Tetragonal SmCo2ZnGa from first principles

The starting structure is that of LaPd2Ga2 (P4/nmm), with La replaced by Sm, Pd replaced by Co, and the Ga on one of its sites replaced by Zn.

VASP relaxed the atoms and the lattice in PBE, with PBE PAW potentials (Co, Zn, Ga_d, Sm_3), a 520 eV cutoff, Gaussian smearing of 0.1 eV and 7×7×3 k-points along the computed cell's own vectors. The spins are collinear and spin–orbit coupling is left out, so no moment has an orbital part. An atom's moment is the part within a sphere round it, so the atoms' moments needn't add up to the cell's.

Computing times, on virtual CPUs of a shared server
Method | k-points | Work | Runs | Total CPU time
PBE (VASP) | 7×7×3 | 1 cell of 10 atoms, relaxed | 6 | 6.4 h
A total includes any relaxation, mostly from another method's geometry, and further runs for band edges, spin states, other properties or references, whose cells and meshes can differ.

The 4f electrons of Sm are frozen in the core, as in Sm³⁺, so no computed moment includes theirs. By Hund's rules the free ion has 0.71 μB, from spin and orbit together, and a crystal's field can lower that. The PBE formation energy is against the pure elements, each relaxed by the same method, and has no fitted corrections. In a test on known compounds, such values lay typically 0.05 eV per atom from measured enthalpies, and over 0.18 in one case of ten. It doesn't show whether the crystal is stable against other compounds.

The crystal is tetragonal, P4/nmm (No. 129, origin choice 1), with a = 4.066 Å, c = 9.996 Å. These and the sites are of the conventional cell, and the computed one has 10 atoms.

Element | Site | Position | Spin moment in PBE, without the 4f electrons of Sm (μB)
Co | 2a | 0, 0, 0 | 0.00
Co | 2c | 1/2, 0, 0.3628 | 0.00
Zn | 2b | 0, 0, 1/2 | 0.00
Ga | 2c | 1/2, 0, 0.1232 | 0.00
Sm | 2c | 0, 1/2, 0.2434 | 0.00

Property | Method and value
Net spin moment of the 10-atom cell, without the 4f electrons of Sm | PBE gives 0.00 μB
Formation energy | PBE gives −0.261 eV/atom
Volume | PBE gives 16.53 Å³ per atom

In PBE the state given has no atom with a moment of 0.1 μB or more, and no gap or one of under 0.1 eV. Its spins started with sizes of 2.5 μB on Co. The crystal was first relaxed from a start with parallel spins, and two other patterns of signs were then tried at that geometry. Both ended with much the same moments as the first. An order that wasn't tried may lie lower. The relaxation kept the symmetry of the atoms and their starting spins. Any distortions of under 0.02 Å were then averaged out.